Relaxed structures: Sr3Pd2As3

Films of Sr3Pd2As3 were cut with (001), (010) or (110) faces. Each has the bulk's composition, and bare surfaces. Indices refer to the conventional cell of the ordered crystal (Cmcm). The in-plane lattice was held at the bulk's, and all atoms relaxed.

Sr3Pd2As3 (Cmcm), relaxed in PBEsol:
{"group": "Cmcm", "cell": {"a": 4.314, "b": 11.209, "c": 15.834}, "sites": [["As", "4c", 0, 0.2222, 0.25], ["As", "8f", 0, 0.0814, 0.5537], ["Pd", "8f", 0, 0.3555, 0.1203], ["Sr", "4c", 0, 0.0664, 0.75], ["Sr", "8f", 0, 0.3568, 0.5929]]}

The (001) surface of Sr3Pd2As3 (Cmcm), 7.9 Å film, relaxed in r2SCAN:
8
Lattice="4.3542 0 0 -2.1771 5.6576 0 0 0 19.2287" pbc="T T F"
As 0 0.931 6.54
Sr 0 4.065 7.067
Pd 2.177 1.662 7.501
Sr 0 0.74 9.614
As 2.177 3.096 9.614
Pd 2.177 1.662 11.728
Sr 0 4.065 12.162
As 0 0.931 12.688

The (001) surface of Sr3Pd2As3 (Cmcm), 7.9 Å film, relaxed in PBEsol:
8
Lattice="4.3141 0 0 -2.157 5.6044 0 0 0 19.2287" pbc="T T F"
As 0 0.919 6.565
Sr 0 4.028 7.111
Pd 2.157 1.652 7.516
Sr 0 0.727 9.614
As 2.157 3.066 9.614
Pd 2.157 1.652 11.713
Sr 0 4.028 12.118
As 0 0.919 12.664

The (010) surface of Sr3Pd2As3 (Cmcm), 11.2 Å film, relaxed in r2SCAN:
32
Lattice="16.013 0 0 0 4.3542 0 0 0 22.6806" pbc="T T F"
Sr 4.003 0 6.372
As 0.813 0 6.643
As 7.193 0 6.643
Pd 1.855 2.177 7.262
Pd 6.151 2.177 7.262
Sr 9.516 2.177 7.354
Sr 14.504 2.177 7.354
As 12.01 0 8.21
As 4.003 2.177 8.698
Sr 1.493 0 9.698
Sr 6.514 0 9.698
Pd 9.921 0 9.715
Pd 14.098 0 9.715
As 8.925 2.177 10.511
As 15.095 2.177 10.511
Sr 12.01 2.177 10.6
Sr 4.003 2.177 12.081
As 0.918 2.177 12.17
As 7.088 2.177 12.17
Pd 1.915 0 12.966
Pd 6.092 0 12.966
Sr 9.499 0 12.982
Sr 14.52 0 12.982
As 12.01 2.177 13.983
As 4.003 0 14.47
Sr 1.509 2.177 15.326
Sr 6.497 2.177 15.326
Pd 9.861 2.177 15.419
Pd 14.158 2.177 15.419
As 8.82 0 16.038
As 15.199 0 16.038
Sr 12.01 0 16.309

The (010) surface of Sr3Pd2As3 (Cmcm), 11.2 Å film, relaxed in PBEsol:
32
Lattice="15.8321 0 0 0 4.3141 0 0 0 22.6806" pbc="T T F"
Sr 3.958 0 6.444
As 0.768 0 6.721
As 7.148 0 6.721
Pd 1.823 2.157 7.314
Pd 6.093 2.157 7.314
Sr 9.42 2.157 7.374
Sr 14.328 2.157 7.374
As 11.874 0 8.242
As 3.958 2.157 8.738
Sr 1.506 0 9.727
Sr 6.41 0 9.727
Pd 9.784 0 9.713
Pd 13.965 0 9.713
As 8.815 2.157 10.5
As 14.933 2.157 10.5
Sr 11.874 2.157 10.6
Sr 3.958 2.157 12.081
As 0.899 2.157 12.181
As 7.017 2.157 12.181
Pd 1.868 0 12.968
Pd 6.049 0 12.968
Sr 9.422 0 12.953
Sr 14.326 0 12.953
As 11.874 2.157 13.943
As 3.958 0 14.438
Sr 1.504 2.157 15.307
Sr 6.412 2.157 15.307
Pd 9.739 2.157 15.367
Pd 14.009 2.157 15.367
As 8.685 0 15.959
As 15.064 0 15.959
Sr 11.874 0 16.237

The (110) surface of Sr3Pd2As3 (Cmcm), 8.1 Å film, relaxed in r2SCAN:
32
Lattice="16.013 0 0 0 6.062 0 0 0 19.9059" pbc="T T F"
Pd 2.028 5.286 6.763
Pd 5.979 5.286 6.763
Sr 9.288 5.275 6.79
Sr 14.731 5.275 6.79
As 4.003 3.908 6.986
As 8.951 2.281 7.532
As 15.068 2.281 7.532
Sr 12.01 2.104 7.682
Sr 4.003 0.997 8.045
As 0.876 0.745 8.299
As 7.131 0.745 8.299
As 12.01 5.143 8.617
Sr 1.478 3.833 9.318
Sr 6.528 3.833 9.318
Pd 9.948 3.79 9.364
Pd 14.072 3.79 9.364
Pd 1.941 0.902 10.542
Pd 6.065 0.902 10.542
Sr 9.485 0.86 10.588
Sr 14.535 0.86 10.588
As 4.003 5.612 11.288
As 8.882 3.947 11.607
As 15.137 3.947 11.607
Sr 12.01 3.696 11.86
Sr 4.003 2.589 12.224
As 0.945 2.412 12.374
As 7.062 2.412 12.374
As 12.01 0.785 12.92
Sr 1.282 5.48 13.115
Sr 6.725 5.48 13.115
Pd 10.034 5.469 13.143
Pd 13.985 5.469 13.143

The (110) surface of Sr3Pd2As3 (Cmcm), 8.1 Å film, relaxed in PBEsol:
32
Lattice="15.8321 0 0 0 6.0052 0 0 0 19.9059" pbc="T T F"
Pd 1.972 5.191 6.801
Pd 5.944 5.191 6.801
Sr 9.202 5.237 6.801
Sr 14.546 5.237 6.801
As 3.958 3.846 7.005
As 8.851 2.274 7.551
As 14.897 2.274 7.551
Sr 11.874 2.099 7.71
Sr 3.958 0.955 8.055
As 0.863 0.728 8.309
As 7.053 0.728 8.309
As 11.874 5.11 8.667
Sr 1.477 3.792 9.336
Sr 6.439 3.792 9.336
Pd 9.816 3.765 9.368
Pd 13.933 3.765 9.368
Pd 1.9 0.884 10.538
Pd 6.016 0.884 10.538
Sr 9.393 0.856 10.57
Sr 14.355 0.856 10.57
As 3.958 5.543 11.239
As 8.779 3.92 11.597
As 14.969 3.92 11.597
Sr 11.874 3.694 11.851
Sr 3.958 2.549 12.196
As 0.935 2.375 12.355
As 6.981 2.375 12.355
As 11.874 0.802 12.901
Sr 1.286 5.417 13.105
Sr 6.63 5.417 13.105
Pd 9.888 5.462 13.105
Pd 13.86 5.462 13.105
